Relaxed structures: PbSnI6

Biaxial strain was applied to a sheet of PbSnI6 in its plane. Positive strain is tensile. Only the atoms relaxed in the strained cells.

A sheet of PbSnI6, relaxed in PBEsol (VASP):
8
Lattice="7.5847 0 0 -3.7924 6.5686 0 0 0 16.491" pbc="T T F"
I -1.068 2.329 6.515
I 2.309 4.479 6.515
I -1.241 6.329 6.515
Pb 3.792 2.19 8.186
Sn 0 4.379 8.224
I 1.146 2.377 9.945
I -2.307 4.388 9.945
I 1.161 6.373 9.945

A sheet of PbSnI6, +1.2% biaxial strain in its plane, relaxed in PBEsol (VASP):
8
Lattice="7.683 0 0 -3.8415 6.6537 0 0 0 16.491" pbc="T T F"
I -1.095 2.392 6.526
I 2.317 4.509 6.526
I -1.222 6.406 6.526
Pb 3.842 2.218 8.183
Sn 0 4.436 8.223
I 1.182 2.447 9.935
I -2.314 4.406 9.935
I 1.132 6.454 9.935

A sheet of PbSnI6, +2.4% biaxial strain in its plane, relaxed in PBEsol (VASP):
8
Lattice="7.7741 0 0 -3.8871 6.7326 0 0 0 16.491" pbc="T T F"
I -1.126 2.454 6.535
I 2.325 4.531 6.535
I -1.199 6.481 6.535
Pb 3.887 2.244 8.188
Sn 0 4.488 8.221
I 1.209 2.508 9.925
I -2.319 4.431 9.925
I 1.11 6.526 9.925

A sheet of PbSnI6, +4.8% biaxial strain in its plane, relaxed in PBEsol (VASP):
8
Lattice="7.9563 0 0 -3.9782 6.8904 0 0 0 16.491" pbc="T T F"
I -1.201 2.585 6.549
I 2.34 4.558 6.549
I -1.139 6.638 6.549
Pb 3.978 2.297 8.205
Sn 0 4.594 8.221
I 1.249 2.618 9.905
I -2.335 4.5 9.905
I 1.087 6.663 9.905
